Computed properties of AuPdPtSn (F-43m)

This crystal was modelled from AgCuNiSn (F-43m; itself made from Ni2CuSn by substitution) by replacing Ni by Pt, then replacing Ag by Au, then replacing Cu by Pd.

VASP relaxed the cell in PBE, with PBE PAW potentials (Pd, Sn_d, Pt, Au), a 500 eV cutoff, Gaussian smearing of 0.1 eV. A copy was also relaxed with the machine-learned potential MACE-MPA-0.

Computing times, on virtual CPUs of a shared server
Method | k-points | One run
PBE (VASP) | 10×10×10 | 60 s on 1 CPU
MACE-MPA-0 | n/a | under 1 s on 1 CPU
One run is the wall time to compute the 4-atom cell from scratch, at fixed geometry with those k-points, plus any analysis of its bands, orbitals and charges, which differs between methods.

A machine-learned potential finds that this structure, once disturbed, distorts and gains at least 43 meV per atom. The density of states is a broadened average over interpolated bands, and can be 20% or more from the value at the Fermi level itself. The Fermi velocity is from interpolated bands, which at times puts it 10 to 20% too low.

Property | Method and value
Formation energy (eV/atom) | PBE gives −0.216, MACE-MPA-0 gives −0.225
Volume per atom (Å³) | PBE gives 17.49, MACE-MPA-0 gives 17.57
Density of states at E_F (states/eV per atom) | PBE gives 0.42
Mean Fermi velocity (10⁵ m/s) | PBE gives 9.0

It has no band gap in PBE.

At 0 K, MACE-MPA-0 finds it unstable against strain.

The crystal is cubic, F-43m (No. 216), with a = 6.541 Å. Its sites are Pt 4d (1/4, 1/4, 3/4); Pd 4a (0, 0, 0); Au 4c (1/4, 1/4, 1/4); Sn 4b (0, 0, 1/2).